Computed properties of HfPdSi (P-6m2)

HfPdSi was derived from ScPdSi (P-6m2) by replacing Sc by Hf.

r2SCAN: meta-GGA DFT, gave the structure
HSE06: hybrid DFT, relaxed for itself

Computing times, on virtual CPUs of a shared AMD EPYC server
Method | k-points | One run
r2SCAN | 10×10×6 | 56 s on 1 CPU
HSE06 | 8×8×5 | 68 s on 4 CPUs
One run is the wall time to compute the 6-atom cell from scratch, at fixed geometry with those k-points, plus any analysis of its bands, orbitals and charges, which differs between methods.

A machine-learned potential finds that this structure, once disturbed, distorts and gains at least 15 meV per atom. The plasma energy is the unscreened one, from the bands' slopes on the Fermi surface, which was sampled on a fine grid of its own, and not on the k-mesh. It is not the plasmon's energy, which is shifted by transitions between bands. Among metals that have been measured, Drude fits to optical data mostly come within 10% of such values for simple and noble metals. They are up to about 40% lower for transition metals and their compounds, and lower still for strongly correlated ones. The mean over directions is a root mean square, and can be far from the value in any one direction: here the values in the basal plane and along c differ by a factor of up to 1.5. Spin-orbit coupling can matter with Hf: in tests on metals with 5d elements, it lowered the plasma energy by 5% typically and 17% at most. The product ρλ of resistivity and mean free path follows from the Fermi surface alone, which was sampled on a fine grid of its own, and not on the k-mesh. It assumes one mean free path λ for all electrons, and gives neither ρ nor λ by itself. The smaller it is, the less resistivity a thin film's or wire's surfaces add. As a guide to real films it is rough: among metals that have been measured, fits to resistivity against thickness match it for some, and are larger for most, at times tenfold. The mean over directions is a harmonic one, and can be far from the value in any one direction: here the values in the basal plane and along c differ by a factor of up to 2.0. Spin-orbit coupling can matter with Hf: in tests on W and Pt, it raised ρλ by 10 to 25%. HSE06 tends to make a metal's bands too wide and its moments too large, so a GGA is often nearer to measurement.

The crystal is hexagonal (P-6m2). Its 6-atom cell in extended XYZ format, in Å:
6
Lattice="4.2335 0 0 -2.1168 3.6663 0 0 0 6.2787" pbc="T T T"
Si 2.117 1.222 1.57
Si 2.117 1.222 4.709
Hf 0 0 0
Hf 0 0 3.139
Pd 0 2.444 1.57
Pd 0 2.444 4.709

Property | r2SCAN | HSE06
Formation energy (eV/atom) | −0.833 | −0.930
Volume per atom (Å³) | 16.24 | 16.22
Drude plasma energy (mean over directions), in eV | 4.79 | n/a
Resistivity times mean free path, ρλ (mean over directions), in 10⁻¹⁶ Ω m² | 14.5 | n/a

It has no band gap in r2SCAN. It has none in HSE06 either.

At 0 K, PBEsol in a DFT program finds no imaginary vibration at the zone centre, though the machine-learned potential PET-OMAD-S finds it unstable, with imaginary vibration in a supercell of 48 atoms (down to 83i cm⁻¹).